Crystal record: LaCuAgGe2 (I-4m2)

LaCuAgGe2 was derived from LaCuAuGe2 (I-4m2) by replacing Au by Ag.

The geometry is from r2SCAN (our DFT code, 500 eV cutoff) under symmetry constraints. Values from PBEsol (our DFT code) follow a separate relaxation.

Computing times, on virtual CPUs of a shared AMD EPYC server
Method | k-points | One run
r2SCAN (our DFT code) | 9×9×9 | 62 s on 1 CPU
PBEsol (our DFT code) | 9×9×9 | 35 s on 1 CPU
MVS (VASP) | 9×9×9 | not given
r2SCAN+rVV10 (VASP) | 9×9×9 | not given
HSE06 (our DFT code) | 7×7×7 | 73 s on 4 CPUs
One run is the wall time to compute the 5-atom cell from scratch, at fixed geometry with those k-points, plus any analysis of its bands, orbitals and charges, which differs between methods.

The plasma energy is the unscreened one, from the bands' slopes on the Fermi surface, which was sampled on a fine grid of its own, and not on the k-mesh. It is not the plasmon's energy, which is shifted by transitions between bands. Among metals that have been measured, Drude fits to optical data mostly come within 10% of such values for simple and noble metals. They are up to about 40% lower for transition metals and their compounds, and lower still for strongly correlated ones. The mean over directions is a root mean square. The resistivity is only the part that phonons cause in a perfect, ordered crystal, by the Boltzmann equation with harmonic phonons and no thermal expansion. In tests, half of 74 compounds measured 1.1 to 2 times r2SCAN's value, or 1.2 to 2.1 times PBEsol's, in part from their defects. A quarter measured more, carbides often several times as much, and a few about a third less than was computed. The mean over directions is the inverse of the mean conductivity, and is near a polycrystal's value.

{"space_group": "I-4m2 (No. 119)", "abc_angstrom": [4.3, 4.3, 10.589], "angles": [90, 90, 90], "sites": [["Cu", "2c", 0, 0.5, 0.25], ["Ge", "4e", 0, 0, 0.3825], ["La", "2a", 0, 0, 0], ["Ag", "2d", 0.5, 0, 0.25]]}

At 0 K, r2SCAN finds no imaginary vibration in a supercell of 135 atoms.

Property | r2SCAN | PBEsol
Formation energy (eV/atom) | −0.520 | −0.530
Volume per atom (Å³) | 19.58 | 18.97
Resistivity from phonons at 300 K (mean over directions), in μΩ cm | 18.0 | 15.7
Drude plasma energy (mean over directions), in eV | 4.46 | 4.54

It has no band gap in r2SCAN. It has none in HSE06 either.